Sn5Ge10Pb (P3m1)

Sn5Ge10Pb was built from Sn5Ge10Si (P3m1; itself made from Ge by substitution) by replacing Si by Pb.

How was it computed?
Structure relaxed by r2SCAN in the program VASP. Also run on that structure: the hybrid HSE06 (VASP). Relaxed separately: PBEsol (GPAW).

Computing times, on virtual CPUs of a shared Intel Xeon server
Method | k-points | One run
r2SCAN (VASP) | 9×9×1 | not given
r2SCAN (GPAW) | 9×9×1 | 19 min on 8 CPUs
PBEsol (GPAW) | 9×9×1 | 1.9 min on 8 CPUs
SCAN (VASP) | 9×9×1 | not given
HSE06 (VASP) | 8×8×1 | not given
One run is the wall time to compute the 16-atom cell from scratch, at fixed geometry with those k-points, plus any analysis of its bands, orbitals and charges, which differs between methods. HSE06 (VASP) takes its exact exchange from every second k-point along each axis.

HSE06 tends to make a metal's bands too wide and its moments too large, so a GGA is often nearer to measurement. The density of states is a broadened average over interpolated bands, and can be 20% or more from the value at the Fermi level itself.

What does the calculation predict?
Method | Formation energy (eV/atom) | Volume per atom (Å³) | Density of states within 0.4 eV of E_F (states/eV per atom)
r2SCAN | 0.108 | 27.69 | 0.10
HSE06 | n/a | n/a | 0.06
PBEsol | 0.098 | 27.44 | 0.14

It has no band gap in r2SCAN, and the states at the Fermi level are mainly Ge p, Sn p and Ge s. It has none in HSE06 either. The tight-binding model GFN1-xTB has no result, as it failed a test of convergence.

What is known of its stability?
At 0 K, the machine-learned potential MACE-MPA-0 finds no imaginary vibration in a supercell of 64 atoms. In r2SCAN it is unstable against its elements.

Where are the atoms?
Trigonal, P3m1 (No. 156), with a = 4.260 Å, c = 28.199 Å
Pb 1a (0, 0, 0.3329)
Ge 1b (1/3, 2/3, 0.2095), 1b (1/3, 2/3, 0.2961), 1b (1/3, 2/3, 0.4567), 1c (2/3, 1/3, 0.1831), 1a (0, 0, 0.4305), 1b (1/3, 2/3, 0.9528), 1b (1/3, 2/3, 0.5442), 1c (2/3, 1/3, 0.6592), 1a (0, 0, 0.8254), 1c (2/3, 1/3, 0.5708)
Sn 1b (1/3, 2/3, 0.0456), 1c (2/3, 1/3, 0.0888), 1b (1/3, 2/3, 0.6920), 1b (1/3, 2/3, 0.7925), 1a (0, 0, 0.9199)